Relaxed structures: AlBSb2

One point defect at a time was put into AlBSb2: B vacancy; Al vacancy; B-on-Al antisite. The perfect cell has 28 atoms. Its lattice was held, and the atoms relaxed.

A neutral B vacancy in AlBSb2 (R3m), 28-atom cell, relaxed in r2SCAN (VASP):
{"group": "R3", "cell": {"a": 10.673, "c": 20.309}, "sites": [["Al", "3a", 0, 0, 0.5654], ["Al", "9b", 0.0618, 0.2484, 0.2366], ["Al", "9b", 0.1711, 0.1379, 0.9039], ["B", "9b", 0.0416, 0.2307, 0.7317], ["B", "9b", 0.1439, 0.7121, 0.0649], ["Sb", "3a", 0, 0, 0.035], ["Sb", "3a", 0, 0, 0.4318], ["Sb", "9b", 0.0531, 0.2668, 0.105], ["Sb", "9b", 0.068, 0.252, 0.6188], ["Sb", "9b", 0.1404, 0.7299, 0.9515], ["Sb", "9b", 0.1428, 0.7094, 0.4368]]}

A neutral B vacancy in AlBSb2 (R3m), 28-atom cell, relaxed in PBEsol (VASP):
{"group": "R3", "cell": {"a": 10.585, "c": 20.295}, "sites": [["Al", "3a", 0, 0, 0.5643], ["Al", "9b", 0.0638, 0.2504, 0.2363], ["Al", "9b", 0.1695, 0.1364, 0.9034], ["B", "9b", 0.0415, 0.2305, 0.7321], ["B", "9b", 0.143, 0.7113, 0.0649], ["Sb", "3a", 0, 0, 0.0339], ["Sb", "3a", 0, 0, 0.4308], ["Sb", "9b", 0.0532, 0.2673, 0.1048], ["Sb", "9b", 0.0706, 0.2526, 0.6199], ["Sb", "9b", 0.1406, 0.7313, 0.9522], ["Sb", "9b", 0.1425, 0.7096, 0.4366]]}

A neutral Al vacancy in AlBSb2 (R3m), 28-atom cell, relaxed in r2SCAN (VASP):
{"group": "R3", "cell": {"a": 10.673, "c": 20.309}, "sites": [["Al", "9b", 0.0586, 0.2502, 0.6641], ["Al", "9b", 0.1437, 0.7291, 0.0001], ["B", "3a", 0, 0, 0.4979], ["B", "9b", 0.0458, 0.233, 0.165], ["B", "9b", 0.1489, 0.7145, 0.4978], ["Sb", "3a", 0, 0, 0.3848], ["Sb", "3a", 0, 0, 0.8756], ["Sb", "9b", 0.0357, 0.1952, 0.0529], ["Sb", "9b", 0.0477, 0.2406, 0.5315], ["Sb", "9b", 0.1408, 0.7155, 0.8682], ["Sb", "9b", 0.1476, 0.7231, 0.3849]]}

A neutral Al vacancy in AlBSb2 (R3m), 28-atom cell, relaxed in PBEsol (VASP):
{"group": "R3", "cell": {"a": 10.585, "c": 20.295}, "sites": [["Al", "9b", 0.0582, 0.2504, 0.6634], ["Al", "9b", 0.1446, 0.7314, 0.9996], ["B", "3a", 0, 0, 0.4979], ["B", "9b", 0.0457, 0.2331, 0.165], ["B", "9b", 0.1485, 0.7143, 0.4984], ["Sb", "3a", 0, 0, 0.3851], ["Sb", "3a", 0, 0, 0.8765], ["Sb", "9b", 0.0338, 0.1911, 0.0532], ["Sb", "9b", 0.0472, 0.2403, 0.5308], ["Sb", "9b", 0.1407, 0.7152, 0.8678], ["Sb", "9b", 0.1472, 0.7232, 0.3859]]}

A neutral B-on-Al antisite in AlBSb2 (R3m), 28-atom cell, relaxed in r2SCAN (VASP):
{"group": "R3", "cell": {"a": 10.673, "c": 20.309}, "sites": [["Al", "9b", 0.0539, 0.2413, 0.6649], ["Al", "9b", 0.14, 0.716, 0.9997], ["B", "3a", 0, 0, 0.0031], ["B", "3a", 0, 0, 0.4972], ["B", "9b", 0.0453, 0.2321, 0.1613], ["B", "9b", 0.1442, 0.7147, 0.5027], ["Sb", "3a", 0, 0, 0.3844], ["Sb", "3a", 0, 0, 0.8807], ["Sb", "9b", 0.0416, 0.216, 0.0458], ["Sb", "9b", 0.0445, 0.2369, 0.532], ["Sb", "9b", 0.1425, 0.7122, 0.8669], ["Sb", "9b", 0.1494, 0.7205, 0.3884]]}

A neutral B-on-Al antisite in AlBSb2 (R3m), 28-atom cell, relaxed in PBEsol (VASP):
{"group": "R3", "cell": {"a": 10.585, "c": 20.295}, "sites": [["Al", "9b", 0.0542, 0.2408, 0.6641], ["Al", "9b", 0.1395, 0.7156, 0.9991], ["B", "3a", 0, 0, 0.0027], ["B", "3a", 0, 0, 0.4972], ["B", "9b", 0.0453, 0.2323, 0.161], ["B", "9b", 0.1447, 0.7146, 0.5035], ["Sb", "3a", 0, 0, 0.385], ["Sb", "3a", 0, 0, 0.8815], ["Sb", "9b", 0.0411, 0.2154, 0.0461], ["Sb", "9b", 0.044, 0.2367, 0.5313], ["Sb", "9b", 0.1424, 0.712, 0.8663], ["Sb", "9b", 0.1503, 0.7212, 0.3897]]}
